Computed properties of KRb2Au3Sb2 (R-3m)

This crystal was modelled from Rb3Au3Sb2 (R-3m) by replacing 33.3% of the Rb by K in an ordered pattern.

PBEsol: plane-wave DFT (VASP), gave the structure
G0W0@PBE: many-body GW (VASP), at the PBEsol geometry
PET-MAD-S 1.6: machine-learned potential, relaxed for itself

Computing times, on virtual CPUs of a shared server
Method | k-points | One run
PBEsol (VASP) | 4×4×4 | not given
r2SCAN+D3(BJ) (VASP) | 4×4×4 | not given
HSE06@PBE (GPAW) | 3×3×3 | 4.5 min on 4 CPUs
G0W0@PBE (VASP) | 2×2×2 | not given
PET-MAD-S 1.6 | n/a | under 1 s on 1 CPU
One run is the wall time to compute the 8-atom cell from scratch, at fixed geometry with those k-points, plus any analysis of its bands, orbitals and charges, which differs between methods.

The G0W0@PBE gap is rough, as its k-mesh is coarse. In PBEsol, the valence edge lies off the points of symmetry and was only roughly located, which at times puts the hole mass 10% or more off.

Property | Method and value
Band gap (eV) | PBEsol gives 1.06, G0W0@PBE gives 1.50
Formation energy (eV/atom) | PBEsol gives −0.397, PET-MAD-S 1.6 gives −0.526
Volume per atom (Å³) | PBEsol gives 31.61, PET-MAD-S 1.6 gives 32.69
Bulk modulus (GPa) | PBEsol gives 20, PET-MAD-S 1.6 gives 22
Harmonic-mean electron mass (m_e) | PBEsol gives 0.290
Harmonic-mean hole mass (m_e) | PBEsol gives 0.46

In PBEsol the gap is indirect. Local-orbital LDA in the program SIESTA disagrees on the harmonic-mean electron mass, giving 0.164 m_e.

At 0 K, PBEsol finds a vibration that is very soft or unstable, though PBEsol in the program Quantum ESPRESSO finds no imaginary vibration at the zone centre. Its PBEsol energy of mixing from Rb3Au3Sb2 and K3Au3Sb2 in the R-3m structure is +16 meV/atom.

{"space_group": "R-3m (No. 166, hexagonal axes)", "abc_angstrom": [6.349, 6.349, 21.733], "angles": [90, 90, 120], "sites": [["K", "3b", 0, 0, 0.5], ["Rb", "6c", 0, 0, 0.0809], ["Sb", "6c", 0, 0, 0.2446], ["Au", "9e", 0, 0.5, 0]]}